Relaxed structures: Ac

In pure Ac, a fraction x of the Ac atoms was replaced by La. Every composition used one cell of 8 atoms, and the atoms and the lattice relaxed.

Ac3La (Pm-3m), relaxed in PBEsol:
{"group": "Pm-3m", "cell": {"a": 5.426}, "sites": [["Ac", "3c", 0, 0.5, 0.5], ["La", "1a", 0, 0, 0]]}

LaAc (P4/mmm), relaxed in r2SCAN:
{"group": "P4/mmm", "cell": {"a": 3.922, "c": 5.372}, "sites": [["Ac", "1d", 0.5, 0.5, 0.5], ["La", "1a", 0, 0, 0]]}

LaAc (P4/mmm), relaxed in PBEsol:
{"group": "P4/mmm", "cell": {"a": 3.783, "c": 5.276}, "sites": [["Ac", "1d", 0.5, 0.5, 0.5], ["La", "1a", 0, 0, 0]]}

La7Ac (Fm-3m), relaxed in PBEsol:
{"group": "Fm-3m", "cell": {"a": 10.362}, "sites": [["Ac", "4b", 0, 0, 0.5], ["La", "4a", 0, 0, 0], ["La", "24d", 0, 0.25, 0.25]]}
